Trigonal AlB3P2As2 from first principles

The starting structure is that of BP (P6_3mc), with 1/2 of the P replaced by As and 1/4 of the B replaced by Al in one ordered arrangement.

We optimised the atoms and lattice with plane-wave r2SCAN in VASP, keeping the symmetry. For comparison we relaxed it with PBEsol (GPAW) and the machine-learned potential MACE-MPA-0.

Computing times, on virtual CPUs of a shared Intel Xeon server
Method | k-points | One run
r2SCAN (VASP) | 12×12×3 | not given
r2SCAN (GPAW) | 12×12×3 | 82 s on 8 CPUs
PBEsol (GPAW) | 12×12×3 | 58 s on 2 CPUs
OFR2 (VASP) | 12×12×3 | not given
v2-sregTM (VASP) | 12×12×3 | not given
HSE06 (VASP) | 12×12×4 | not given
MACE-MPA-0 | n/a | under 1 s on 1 CPU
One run is the wall time to compute the 8-atom cell from scratch, at fixed geometry with those k-points, plus any analysis of its bands, orbitals and charges, which differs between methods. HSE06 (VASP) takes its exact exchange from every second k-point along each axis.

The formation energy's elemental references include orthorhombic P. The hardness isn't simulated, but is estimated as 0.151 times the shear modulus, by Teter's empirical rule. In tests on known covalent crystals, that was typically within 20% of the measured hardness, and at times 50% off. It leaves out the hardening of real samples by alloying, dopants and other defects.

Property | Method and value
Formation energy (eV/atom) | r2SCAN gives −0.146, PBEsol gives −0.075, MACE-MPA-0 gives −0.096
Volume per atom (Å³) | r2SCAN gives 14.62, PBEsol gives 14.43, MACE-MPA-0 gives 14.45
Bulk modulus (GPa) | PBEsol gives 114, MACE-MPA-0 gives 103
Vickers hardness estimate (GPa) | PBEsol gives 10.1, MACE-MPA-0 gives 6.3

It has no band gap in r2SCAN. It has none in HSE06 either.

At 0 K, PBEsol finds no imaginary vibration at the zone centre, though MACE-MPA-0 finds it unstable, with imaginary vibration in a supercell of 32 atoms (down to 82i cm⁻¹).

Trigonal, P3m1 (No. 156), with a = 3.404 Å, c = 11.658 Å
B 1a (0, 0, 0.0247), 1b (1/3, 2/3, 0.2481), 1a (0, 0, 0.4725)
Al 1b (1/3, 2/3, 0.7445)
P 1b (1/3, 2/3, 0.0772), 1a (0, 0, 0.3028)
As 1b (1/3, 2/3, 0.5339), 1a (0, 0, 0.8462)